Relaxed structures: VIrGa

The outermost plane of Ga on both faces of a (10-10) film of VIrGa was replaced by Al, Si or In. The film has 18 atoms in its cell. They relaxed, at the in-plane lattice that an earlier step gave it.

A (10-10) film of VIrGa, about 12 Å thick (on the ordered crystal's own axes), relaxed in PBEsol:
18
Lattice="7.1752 0 0 0 2.781 0 0 0 23.7579" pbc="T T F"
Ga 2.508 1.391 6.567
V 4.931 0 6.694
Ir 7.133 1.391 6.847
V 1.008 0 8.719
Ir 3.54 0 8.691
Ga 5.694 1.391 8.86
Ga 2.547 1.391 10.623
Ir 0.025 1.391 10.831
V 4.902 0 11.078
V 1.315 0 12.68
Ir 3.612 1.391 12.927
Ga 6.134 1.391 13.135
Ga 2.107 1.391 14.898
V 4.596 0 15.039
Ir 7.128 0 15.067
Ir 3.546 1.391 16.911
V 1.343 0 17.064
Ga 6.095 1.391 17.191

A (10-10) film of VIrGa, about 12 Å thick (on the ordered crystal's own axes), with Al for the outermost Ga, spin-polarized, relaxed in PBEsol:
18
Lattice="7.1752 0 0 0 2.781 0 0 0 23.623" pbc="T T F"
V 4.971 0 6.595
Al 2.523 1.391 6.567
Ir 7.155 1.391 6.78
Ir 3.516 0 8.612
V 0.989 0 8.662
Ga 5.675 1.391 8.789
Ga 2.545 1.391 10.552
Ir 0.017 1.391 10.763
V 4.897 0 11.012
V 1.31 0 12.611
Ir 3.605 1.391 12.86
Ga 6.133 1.391 13.071
Ga 2.087 1.391 14.834
V 4.577 0 14.961
Ir 7.104 0 15.011
Ir 3.567 1.391 16.843
V 1.383 0 17.028
Al 6.111 1.391 17.056

A (10-10) film of VIrGa, about 12 Å thick (on the ordered crystal's own axes), with Si for the outermost Ga, spin-polarized, relaxed in PBEsol:
18
Lattice="7.1752 0 0 0 2.781 0 0 0 23.623" pbc="T T F"
V 4.955 0 6.537
Si 2.585 1.391 6.745
Ir 0.066 1.391 6.774
V 0.982 0 8.684
Ir 3.494 0 8.683
Ga 5.673 1.391 8.722
Ga 2.505 1.391 10.591
Ir 7.161 1.391 10.746
V 4.868 0 10.977
V 1.28 0 12.646
Ir 3.573 1.391 12.877
Ga 6.092 1.391 13.032
V 4.57 0 14.939
Ir 7.081 0 14.94
Ga 2.085 1.391 14.901
Ir 3.654 1.391 16.849
Si 6.173 1.391 16.878
V 1.367 0 17.086

A (10-10) film of VIrGa, about 12 Å thick (on the ordered crystal's own axes), with In for the outermost Ga, relaxed in PBEsol:
18
Lattice="7.1752 0 0 0 2.781 0 0 0 23.623" pbc="T T F"
In 2.531 1.391 6.148
V 4.992 0 6.643
Ir 7.097 1.391 6.78
Ir 3.527 0 8.609
V 1.002 0 8.655
Ga 5.674 1.391 8.818
Ga 2.546 1.391 10.544
Ir 0.023 1.391 10.769
V 4.896 0 11.017
V 1.309 0 12.606
Ir 3.61 1.391 12.854
Ga 6.134 1.391 13.079
Ga 2.087 1.391 14.805
V 4.589 0 14.968
Ir 7.115 0 15.014
Ir 3.509 1.391 16.843
V 1.404 0 16.98
In 6.118 1.391 17.475
